Relaxed structures: Ag2CuSn

A uniaxial stress strained Ag2CuSn along [001]. Positive strain is tensile. Indices refer to the conventional cell of the ordered crystal (Pmm2). The atoms and the rest of the lattice relaxed, so that the only stress is the imposed one.

Ag2CuSn (Pmm2), relaxed in LDA (SIESTA):
{"group": "Pmm2", "cell": {"a": 4.557, "b": 5.865, "c": 4.933}, "sites": [["Ag", "1b", 0, 0.5, 0.316], ["Ag", "1c", 0.5, 0, 0.6848], ["Ag", "2g", 0, 0.2512, 0.8399], ["Cu", "2h", 0.5, 0.2507, 0.1655], ["Sn", "1a", 0, 0, 0.3224], ["Sn", "1d", 0.5, 0.5, 0.6662]]}

Ag2CuSn (Pmm2), -1% uniaxial strain along [001], relaxed in r2SCAN (VASP):
{"group": "Pmm2", "cell": {"a": 4.635, "b": 6.041, "c": 4.945}, "sites": [["Ag", "1b", 0, 0.5, 0.32], ["Ag", "1c", 0.5, 0, 0.676], ["Ag", "2g", 0, 0.2509, 0.8369], ["Cu", "2h", 0.5, 0.2505, 0.1694], ["Sn", "1a", 0, 0, 0.3147], ["Sn", "1d", 0.5, 0.5, 0.6767]]}

Ag2CuSn (Pmm2), -1% uniaxial strain along [001], relaxed in PBEsol (VASP):
{"group": "Pmm2", "cell": {"a": 4.597, "b": 5.943, "c": 4.914}, "sites": [["Ag", "1b", 0, 0.5, 0.3201], ["Ag", "1c", 0.5, 0, 0.6774], ["Ag", "2g", 0, 0.2511, 0.8381], ["Cu", "2h", 0.5, 0.2499, 0.1677], ["Sn", "1a", 0, 0, 0.319], ["Sn", "1d", 0.5, 0.5, 0.6719]]}

Ag2CuSn (Pmm2), -1% uniaxial strain along [001], relaxed in LDA (SIESTA):
{"group": "Pmm2", "cell": {"a": 4.566, "b": 5.904, "c": 4.882}, "sites": [["Ag", "1b", 0, 0.5, 0.3157], ["Ag", "1c", 0.5, 0, 0.6849], ["Ag", "2g", 0, 0.2511, 0.8376], ["Cu", "2h", 0.5, 0.2516, 0.1672], ["Sn", "1a", 0, 0, 0.3205], ["Sn", "1d", 0.5, 0.5, 0.6692]]}

Ag2CuSn (Pmm2), -0.5% uniaxial strain along [001], relaxed in r2SCAN (VASP):
{"group": "Pmm2", "cell": {"a": 4.628, "b": 6.025, "c": 4.97}, "sites": [["Ag", "1b", 0, 0.5, 0.3202], ["Ag", "1c", 0.5, 0, 0.6759], ["Ag", "2g", 0, 0.251, 0.838], ["Cu", "2h", 0.5, 0.2504, 0.1687], ["Sn", "1a", 0, 0, 0.3154], ["Sn", "1d", 0.5, 0.5, 0.6753]]}

Ag2CuSn (Pmm2), -0.5% uniaxial strain along [001], relaxed in PBEsol (VASP):
{"group": "Pmm2", "cell": {"a": 4.591, "b": 5.928, "c": 4.938}, "sites": [["Ag", "1b", 0, 0.5, 0.32], ["Ag", "1c", 0.5, 0, 0.6774], ["Ag", "2g", 0, 0.2512, 0.839], ["Cu", "2h", 0.5, 0.2494, 0.1673], ["Sn", "1a", 0, 0, 0.3196], ["Sn", "1d", 0.5, 0.5, 0.6705]]}

Ag2CuSn (Pmm2), -0.5% uniaxial strain along [001], relaxed in LDA (SIESTA):
{"group": "Pmm2", "cell": {"a": 4.562, "b": 5.882, "c": 4.907}, "sites": [["Ag", "1b", 0, 0.5, 0.316], ["Ag", "1c", 0.5, 0, 0.6848], ["Ag", "2g", 0, 0.2512, 0.8387], ["Cu", "2h", 0.5, 0.2511, 0.1663], ["Sn", "1a", 0, 0, 0.3214], ["Sn", "1d", 0.5, 0.5, 0.6677]]}

Ag2CuSn (Pmm2), +0.5% uniaxial strain along [001], relaxed in r2SCAN (VASP):
{"group": "Pmm2", "cell": {"a": 4.616, "b": 5.995, "c": 5.02}, "sites": [["Ag", "1b", 0, 0.5, 0.3202], ["Ag", "1c", 0.5, 0, 0.6761], ["Ag", "2g", 0, 0.2512, 0.8399], ["Cu", "2h", 0.5, 0.25, 0.1675], ["Sn", "1a", 0, 0, 0.3165], ["Sn", "1d", 0.5, 0.5, 0.6725]]}

Ag2CuSn (Pmm2), +0.5% uniaxial strain along [001], relaxed in PBEsol (VASP):
{"group": "Pmm2", "cell": {"a": 4.577, "b": 5.898, "c": 4.988}, "sites": [["Ag", "1b", 0, 0.5, 0.3199], ["Ag", "1c", 0.5, 0, 0.6775], ["Ag", "2g", 0, 0.2513, 0.8409], ["Cu", "2h", 0.5, 0.249, 0.1661], ["Sn", "1a", 0, 0, 0.3208], ["Sn", "1d", 0.5, 0.5, 0.6679]]}

Ag2CuSn (Pmm2), +0.5% uniaxial strain along [001], relaxed in LDA (SIESTA):
{"group": "Pmm2", "cell": {"a": 4.55, "b": 5.852, "c": 4.956}, "sites": [["Ag", "1b", 0, 0.5, 0.3159], ["Ag", "1c", 0.5, 0, 0.6848], ["Ag", "2g", 0, 0.2512, 0.8409], ["Cu", "2h", 0.5, 0.2506, 0.1647], ["Sn", "1a", 0, 0, 0.3232], ["Sn", "1d", 0.5, 0.5, 0.6649]]}

Ag2CuSn (Pmm2), +1% uniaxial strain along [001], relaxed in r2SCAN (VASP):
{"group": "Pmm2", "cell": {"a": 4.609, "b": 5.981, "c": 5.045}, "sites": [["Ag", "1b", 0, 0.5, 0.32], ["Ag", "1c", 0.5, 0, 0.6762], ["Ag", "2g", 0, 0.2513, 0.8409], ["Cu", "2h", 0.5, 0.2497, 0.167], ["Sn", "1a", 0, 0, 0.3171], ["Sn", "1d", 0.5, 0.5, 0.671]]}

Ag2CuSn (Pmm2), +1% uniaxial strain along [001], relaxed in PBEsol (VASP):
{"group": "Pmm2", "cell": {"a": 4.57, "b": 5.884, "c": 5.013}, "sites": [["Ag", "1b", 0, 0.5, 0.3197], ["Ag", "1c", 0.5, 0, 0.6777], ["Ag", "2g", 0, 0.2514, 0.8418], ["Cu", "2h", 0.5, 0.2486, 0.1655], ["Sn", "1a", 0, 0, 0.3214], ["Sn", "1d", 0.5, 0.5, 0.6665]]}

Ag2CuSn (Pmm2), +1% uniaxial strain along [001], relaxed in LDA (SIESTA):
{"group": "Pmm2", "cell": {"a": 4.544, "b": 5.838, "c": 4.981}, "sites": [["Ag", "1b", 0, 0.5, 0.3156], ["Ag", "1c", 0.5, 0, 0.6851], ["Ag", "2g", 0, 0.2513, 0.8419], ["Cu", "2h", 0.5, 0.2505, 0.164], ["Sn", "1a", 0, 0, 0.324], ["Sn", "1d", 0.5, 0.5, 0.6634]]}

Ag2CuSn (Pmm2), +1% uniaxial strain along [001], other dimensions held, relaxed in r2SCAN (VASP):
{"group": "Pmm2", "cell": {"a": 4.622, "b": 6.01, "c": 5.045}, "sites": [["Ag", "1b", 0, 0.5, 0.32], ["Ag", "1c", 0.5, 0, 0.6764], ["Ag", "2g", 0, 0.2513, 0.8405], ["Cu", "2h", 0.5, 0.2498, 0.1671], ["Sn", "1a", 0, 0, 0.3165], ["Sn", "1d", 0.5, 0.5, 0.672]]}

Ag2CuSn (Pmm2), +1% uniaxial strain along [001], other dimensions held, relaxed in PBEsol (VASP):
{"group": "Pmm2", "cell": {"a": 4.584, "b": 5.913, "c": 5.013}, "sites": [["Ag", "1b", 0, 0.5, 0.3196], ["Ag", "1c", 0.5, 0, 0.678], ["Ag", "2g", 0, 0.2514, 0.8415], ["Cu", "2h", 0.5, 0.2486, 0.1656], ["Sn", "1a", 0, 0, 0.321], ["Sn", "1d", 0.5, 0.5, 0.6672]]}

Ag2CuSn (Pmm2), +1% uniaxial strain along [001], other dimensions held, relaxed in LDA (SIESTA):
{"group": "Pmm2", "cell": {"a": 4.556, "b": 5.866, "c": 4.981}, "sites": [["Ag", "1b", 0, 0.5, 0.3154], ["Ag", "1c", 0.5, 0, 0.6856], ["Ag", "2g", 0, 0.2512, 0.8415], ["Cu", "2h", 0.5, 0.2507, 0.1642], ["Sn", "1a", 0, 0, 0.3235], ["Sn", "1d", 0.5, 0.5, 0.6641]]}
